Computed properties of La2Lu2Te2SeS (P2/m)

La2Lu2Te2SeS was derived from La4Te2SeS (P2/m) by replacing 50% of the La by Lu in an ordered pattern.

How was it computed?
Structure relaxed by r2SCAN in a DFT program. Relaxed separately: the hybrid HSE06 and PBEsol.

Computing times, on virtual CPUs of a shared Intel Xeon server
Method | k-points | One run
r2SCAN | 5×9×5 | 2 min on 2 CPUs
PBEsol | 5×9×5 | 2 min on 1 CPU
r2SCAN+SOC | 5×9×5 | 3.5 min on 8 CPUs
HSE06 | 4×7×4 | 2.7 min on 4 CPUs
HSEsol | 4×7×4 | 2.1 min on 4 CPUs
One run is the wall time to compute the 8-atom cell from scratch, at fixed geometry with those k-points, plus any analysis of its bands, orbitals and charges, which differs between methods.

The formation energy's elemental references include the S8 molecule. HSE06 tends to make a metal's bands too wide and its moments too large, so a GGA is often nearer to measurement. The density of states is a broadened average over interpolated bands, and can be 20% or more from the value at the Fermi level itself.

Where are the atoms?
The crystal is monoclinic (P2/m). Its primitive cell in JSON:
{"lattice_angstrom": [[7.3552, 0.0, -0.0087], [0.0, 4.1927, 0.0], [-2.4394, 0.0, 7.1347]], "species": ["S", "Se", "Te", "Te", "Lu", "Lu", "La", "La"], "fractional": [[0.5, 0.0, 0.5], [0.0, 0.5, 0.5], [0.0, 0.0, 0.0], [0.5, 0.5, 0.0], [0.2519, 0.0, 0.7029], [0.7481, 0.0, 0.2971], [0.2704, 0.5, 0.286], [0.7296, 0.5, 0.714]]}

What is known of its stability?
At 0 K, PBEsol finds no imaginary vibration at the zone centre. Its r2SCAN energy of mixing from La4Te2SeS and Lu4Te2SeS in the P2/m structure is +77 meV/atom.

What does the calculation predict?
Property | r2SCAN | HSE06 | PBEsol
Formation energy (eV/atom) | −1.782 | −1.759 | −1.608
Volume per atom (Å³) | 27.49 | 27.34 | 26.39
Bulk modulus (GPa) | 69 | 70 | 73
Density of states within 0.4 eV of E_F (states/eV per atom) | 0.43 | 0.34 | 0.46

It has no band gap in r2SCAN, and the states at the Fermi level are mainly Lu d and La d. It has none in HSE06 or HSEsol either.